Computed properties of YScV2O8 (I-4m2)

YScV2O8 was modelled from YVO4 (I41/amd) by replacing 50% of the Y by Sc in an ordered pattern.

VASP relaxed the cell in r2SCAN, with PBE PAW potentials (O, Sc_sv, V_sv, Y_sv), a 520 eV cutoff, Gaussian smearing of 0.02 eV. That geometry also served for the hybrid HSE06 (VASP).

Computing times, on virtual CPUs of a shared Intel Xeon server
Method | k-points | One run
r2SCAN (VASP) | 6×6×6 | 5.2 min on 2 CPUs
SCAN (VASP) | 6×6×6 | 8.6 min on 1 CPU
CAM-B3LYP (VASP) | 3×3×3 | 5.1 min on 12 CPUs
HSE06 (VASP) | 3×3×3 | 6.1 min on 12 CPUs
HSE06+BSE (VASP) | 5×5×5 | 15 min on 16 CPUs
One run is the wall time to compute the 12-atom cell from scratch, at fixed geometry with those k-points, plus any analysis of its bands, orbitals and charges, which differs between methods. The time of a method with +BSE in its name includes its semilocal bands and screening, but not the run whose gap it borrows.

The thermal expansion is from quasi-harmonic theory to first order, for the perfect crystal. Against 74 measured crystals, r2SCAN's mean coefficient was typically 10% off, and one time in ten 30% or more. PBEsol's was no worse, at 9% and 21%. The phonons were computed in supercells, with k-meshes of their own. The learned potential's expansion is only a rough guide: typically 10% off PBEsol's, and at times a third or more.

Band gap (eV): r2SCAN gives 3.12, HSE06 gives 4.28
Formation energy (eV/atom): r2SCAN gives −3.238
Volume per atom (Å³): r2SCAN gives 12.58
Mean linear thermal expansion coefficient at 300 K (10⁻⁶/K): r2SCAN gives 4.97

In r2SCAN the gap is direct; the valence edge is mainly O p; the conduction edge is mainly V d. CAM-B3LYP typically makes a semiconductor's gap 2.5 eV too wide. The hybrid CAM-B3LYP in the program VASP disagrees on the band gap, giving 7.36 eV. Excitons were added by the Bethe-Salpeter equation (HSE06+BSE, in VASP), on PBEsol bands moved rigidly to the gap of HSE06. In tests, such excitons' binding energies lay up to 35% above those of published calculations. The ions are held still. In a polar crystal their screening weakens the real binding, at times severalfold if it is well under 1 eV. The equation's k-mesh and limited bands can put its refractive index 5% off, or 10% near the absorption edge. HSE06's gap is often 1 to 3 eV too narrow in a wide-gap crystal, and about 1 eV in a thin film, which puts the excitons too low by as much, and an index up to 15% too high. In HSE06+BSE, the lowest direct exciton's binding energy is 0.81 eV and the mean refractive index at 589 nm is 2.23. The binding energy counts from the smallest direct gap, and that exciton is dark or weak.

At 0 K, r2SCAN finds no imaginary vibration at the zone centre. Its r2SCAN energy of mixing from YVO4 and ScVO4 in the I41/amd structure is +16 meV/atom.

The crystal is tetragonal (I-4m2). Its primitive cell in fractional coordinates:
a, b, c = 5.827, 5.827, 5.827 Å; α, β, γ = 106.45°, 106.45°, 115.7°
O 0.1356 0.328 0.8075
O 0.615 0.9314 0.6836
O 0.0686 0.7522 0.6836
O 0.672 0.4795 0.8075
O 0.5205 0.328 0.1925
O 0.2478 0.9314 0.3164
O 0.0686 0.385 0.3164
O 0.672 0.8644 0.1925
V 0.5 0.5 0
V 0.25 0.75 0.5
Sc 0.75 0.25 0.5
Y 0 0 0